Relaxed structures: CdZn2SeTe2

One point defect at a time was put into CdZn2SeTe2: Zn vacancy; Se vacancy; Zn-on-Cd antisite. The perfect cell has 30 atoms. Its lattice was held, and the atoms relaxed.

CdZn2SeTe2 (I-4m2), relaxed in r2SCAN:
{"group": "I-4m2", "cell": {"a": 4.314, "c": 18.422}, "sites": [["Cd", "2a", 0, 0, 0], ["Se", "2d", 0, 0.5, 0.75], ["Te", "4f", 0, 0.5, 0.097], ["Zn", "4e", 0, 0, 0.3209]]}

A neutral Zn vacancy in CdZn2SeTe2 (I-4m2), 30-atom cell, relaxed in r2SCAN:
29
Lattice="4.3137 -8.6273 0 8.6273 4.3137 0 -6.4705 2.1568 9.211" pbc="T T T"
Cd 4.279 -4.41 0.033
Cd 4.349 0.097 0.033
Cd 4.314 -8.531 0.068
Cd 8.627 -4.41 0.068
Te 4.314 -2.157 1.749
Te 8.648 -2.15 1.773
Te 8.606 2.15 1.773
Te 4.51 -6.458 1.902
Te 4.117 2.145 1.902
Zn 2.236 -6.489 3.246
Zn 6.391 2.175 3.246
Zn 2.164 -2.211 3.345
Zn 6.464 -2.103 3.345
Se 2.177 -4.363 4.613
Se 6.477 -4.208 4.555
Se 2.15 -0.105 4.555
Se -2.157 0 4.593
Se 6.451 0.049 4.613
Zn 0.058 -0.039 5.845
Zn 4.256 4.353 5.845
Zn 0 -4.314 5.909
Zn 4.397 -4.285 5.87
Zn 4.23 -0.029 5.87
Te -0.002 -2.163 7.449
Te 0 2.149 7.38
Te -4.311 2.163 7.449
Te 4.313 2.165 7.38
Te 4.314 -2.157 7.467
Cd 2.157 2.157 9.179

A neutral Zn vacancy in CdZn2SeTe2 (I-4m2), 30-atom cell, relaxed in PBEsol:
29
Lattice="4.2812 -8.5625 0 8.5625 4.2812 0 -6.4219 2.1406 9.1258" pbc="T T T"
Cd 4.259 -4.391 0.04
Cd 4.304 0.11 0.04
Cd 4.28 -8.448 0.08
Cd 8.563 -4.396 0.08
Te 4.281 -2.141 1.724
Te 8.593 -2.136 1.749
Te 8.532 2.136 1.749
Te 4.538 -6.405 1.917
Te 4.025 2.124 1.917
Zn 2.237 -6.439 3.203
Zn 6.325 2.158 3.203
Zn 2.143 -2.188 3.306
Zn 6.42 -2.094 3.306
Se 6.431 -4.212 4.482
Se 2.132 -0.069 4.482
Se -2.141 0 4.548
Se 2.165 -4.326 4.568
Se 6.397 0.045 4.568
Zn 4.371 -4.25 5.816
Zn 0.059 -0.035 5.791
Zn 4.191 -0.032 5.816
Zn 4.222 4.316 5.791
Zn 0 -4.281 5.853
Te -0.01 2.137 7.321
Te 4.291 2.145 7.321
Te 0.006 -2.145 7.383
Te 4.281 -2.141 7.408
Te -4.287 2.145 7.383
Cd 2.141 2.141 9.089

A neutral Se vacancy in CdZn2SeTe2 (I-4m2), 30-atom cell, relaxed in r2SCAN:
29
Lattice="4.3137 -8.6273 0 8.6273 4.3137 0 -6.4705 2.1568 9.211" pbc="T T T"
Cd 4.303 -4.384 0.036
Cd 8.571 0.009 0.007
Cd 4.194 0.172 0.184
Te 8.605 -2.253 1.696
Te 4.27 -6.55 1.754
Te 4.209 -2.163 1.794
Te 8.567 2.154 1.798
Te 4.053 2.288 2.039
Zn 6.444 -1.513 2.878
Zn 2.108 -6.379 3.225
Zn 6.37 2.248 3.269
Zn 2.065 -2.149 3.391
Zn 1.683 2.551 3.84
Se 2.139 -4.34 4.595
Se 2.12 0.012 4.636
Se -1.995 0.059 4.59
Se 6.446 0.117 4.63
Zn 4.66 -4.752 5.478
Zn 0.036 -4.331 5.869
Zn 4.243 -0.126 5.915
Zn 0.097 -0.013 6.046
Zn -3.63 -0.018 6.316
Te 4.343 -2.43 7.19
Te 4.285 2.088 7.429
Te -0.013 -2.225 7.459
Te -4.348 2.168 7.457
Te -0.119 2.151 7.546
Cd 2.252 -2.378 9.115
Cd 6.315 -2.215 9.147

A neutral Se vacancy in CdZn2SeTe2 (I-4m2), 30-atom cell, relaxed in PBEsol:
29
Lattice="4.2812 -8.5625 0 8.5625 4.2812 0 -6.4219 2.1406 9.1258" pbc="T T T"
Cd 4.263 -4.357 0.033
Cd 8.498 0.007 0.008
Cd 4.162 0.17 0.189
Te 4.256 -6.508 1.739
Te 8.554 -2.245 1.663
Te 4.171 -2.152 1.766
Te 8.497 2.137 1.78
Te 4.003 2.27 2.031
Zn 6.401 -1.509 2.84
Zn 2.1 -6.329 3.192
Zn 6.316 2.23 3.24
Zn 2.049 -2.128 3.356
Zn 1.694 2.533 3.802
Se -1.972 0.064 4.542
Se 2.138 -4.301 4.56
Se 2.11 0.027 4.586
Se 6.399 0.116 4.592
Zn 4.626 -4.704 5.418
Zn 0.036 -4.298 5.819
Zn 4.216 -0.134 5.867
Zn 0.097 -0.001 5.993
Zn -3.602 -0.018 6.267
Te 4.3 -2.434 7.12
Te -0.018 -2.202 7.392
Te 4.246 2.063 7.368
Te -4.317 2.16 7.404
Te -0.126 2.155 7.474
Cd 2.226 -2.371 9.031
Cd 6.257 -2.201 9.06

A neutral Zn-on-Cd antisite in CdZn2SeTe2 (I-4m2), 30-atom cell, relaxed in r2SCAN:
{"group": "I-4", "cell": {"a": 9.646, "c": 18.422}, "sites": [["Cd", "8g", 0.1041, 0.7, 0.5004], ["Se", "2c", 0, 0.5, 0.25], ["Se", "8g", 0.1022, 0.2005, 0.7492], ["Te", "4f", 0, 0.5, 0.5968], ["Te", "8g", 0.0954, 0.1897, 0.092], ["Te", "8g", 0.0973, 0.2018, 0.4032], ["Zn", "2a", 0, 0, 0], ["Zn", "4e", 0, 0, 0.3212], ["Zn", "8g", 0.0978, 0.7016, 0.1778], ["Zn", "8g", 0.0978, 0.7028, 0.8222]]}

A neutral Zn-on-Cd antisite in CdZn2SeTe2 (I-4m2), 30-atom cell, relaxed in PBEsol:
{"group": "I-4", "cell": {"a": 9.573, "c": 18.252}, "sites": [["Cd", "8g", 0.1041, 0.6999, 0.5003], ["Se", "2c", 0, 0.5, 0.25], ["Se", "8g", 0.1021, 0.2005, 0.7492], ["Te", "4f", 0, 0.5, 0.5964], ["Te", "8g", 0.0955, 0.1897, 0.0919], ["Te", "8g", 0.0974, 0.2019, 0.4035], ["Zn", "2a", 0, 0, 0], ["Zn", "4e", 0, 0, 0.3213], ["Zn", "8g", 0.0977, 0.7016, 0.1777], ["Zn", "8g", 0.098, 0.7027, 0.8223]]}
